Relaxed structures: InGaAlN3

In InGaAlN3, one Ga atom in 4 was replaced by Si, Zn or Pb. All runs used one cell of 24 atoms, in which the atoms and the lattice relaxed.

Si substituting for Ga in InGaAlN3 (P3m1), 1 in 4, relaxed in PBEsol (VASP):
{"group": "P3m1", "cell": {"a": 6.491, "c": 8.084}, "sites": [["Al", "1b", "1/3", "2/3", 0.078], ["Al", "3d", 0.3355, 0.1677, 0.0733], ["Ga", "3d", 0.5024, 0.0047, 0.7639], ["In", "1c", "2/3", "1/3", 0.412], ["In", "3d", 0.1656, 0.3312, 0.4199], ["N", "1a", 0, 0, 0.9853], ["N", "1b", "1/3", "2/3", 0.3091], ["N", "1c", "2/3", "1/3", 0.6816], ["N", "3d", 0.0006, 0.5003, 0.0042], ["N", "3d", 0.1535, 0.307, 0.6933], ["N", "3d", 0.3295, 0.1647, 0.3016], ["Si", "1a", 0, 0, 0.765]]}

Zn substituting for Ga in InGaAlN3 (P3m1), 1 in 4, relaxed in PBEsol (VASP):
{"group": "P3m1", "cell": {"a": 6.506, "c": 8.114}, "sites": [["Al", "1b", "1/3", "2/3", 0.0718], ["Al", "3d", 0.3307, 0.1653, 0.0738], ["Ga", "3d", 0.0018, 0.5009, 0.7626], ["In", "1c", "2/3", "1/3", 0.4212], ["In", "3d", 0.167, 0.334, 0.4196], ["N", "1a", 0, 0, 0.0133], ["N", "1b", "1/3", "2/3", 0.3024], ["N", "1c", "2/3", "1/3", 0.6853], ["N", "3d", 0.1709, 0.3417, 0.6809], ["N", "3d", 0.3348, 0.1674, 0.3062], ["N", "3d", 0.5001, 0.0003, 0.0038], ["Zn", "1a", 0, 0, 0.7655]]}

Pb substituting for Ga in InGaAlN3 (P3m1), 1 in 4, spin-polarized, relaxed in PBEsol (VASP):
{"group": "P3m1", "cell": {"a": 6.629, "c": 8.18}, "sites": [["Al", "1b", "1/3", "2/3", 0.0708], ["Al", "3d", 0.3384, 0.1692, 0.0824], ["Ga", "3d", 0.5, 0, 0.7632], ["In", "1c", "2/3", "1/3", 0.4245], ["In", "3d", 0.1691, 0.3381, 0.409], ["N", "1a", 0, 0, 0.0316], ["N", "1b", "1/3", "2/3", 0.2966], ["N", "1c", "2/3", "1/3", 0.6891], ["N", "3d", 0.1839, 0.3677, 0.6737], ["N", "3d", 0.3387, 0.1693, 0.3107], ["N", "3d", 0.5006, 0.0013, 0.0043], ["Pb", "1a", 0, 0, 0.7573]]}
